Computed properties of Hf3Zr4N7 (C2/m)

The starting structure is that of ZrN (Fm-3m), with 3/7 of the Zr replaced by Hf in one ordered arrangement.

How was it computed?
Structure relaxed by PBE in the program VASP. Relaxed separately: the machine-learned potential PET-OMat-S.

Computing times, on virtual CPUs of a shared server
Method | k-points | One run
PBE (VASP) | 11×11×4 | not given
r2SCAN (GPAW) | 11×11×4 | 71 min on 8 CPUs
PET-OMat-S | n/a | under 1 s on 1 CPU
One run is the wall time to compute the 14-atom cell from scratch, at fixed geometry with those k-points, plus any analysis of its bands, orbitals and charges, which differs between methods.

The density of states is a broadened average over interpolated bands, and can be 20% or more from the value at the Fermi level itself.

Where are the atoms?
Monoclinic, C2/m (No. 12), with a = 10.722 Å, b = 3.230 Å, c = 9.695 Å, β = 95.6°
N 4i (0.2184, 0, 0.363), 4i (0.6384, 0, 0.069), 4i (0.0709, 0, 0.786), 2d (0, 1/2, 1/2)
Zr 4i (0.2847, 0, 0.143), 4i (0.5732, 0, 0.286)
Hf 4i (0.1420, 0, 0.572), 2a (0, 0, 0)

What is known of its stability?
At 0 K, PET-OMat-S finds no imaginary vibration in a supercell of 56 atoms.

What does the calculation predict?
Property | PBE | PET-OMat-S
Formation energy (eV/atom) | −1.764 | −1.818
Volume per atom (Å³) | 11.93 | 11.93
Bulk modulus (GPa) | n/a | 243
Density of states within 0.4 eV of E_F (states/eV per atom) | 0.32 | n/a

It has no band gap in PBE, and the states at the Fermi level are mainly Zr d and Hf d.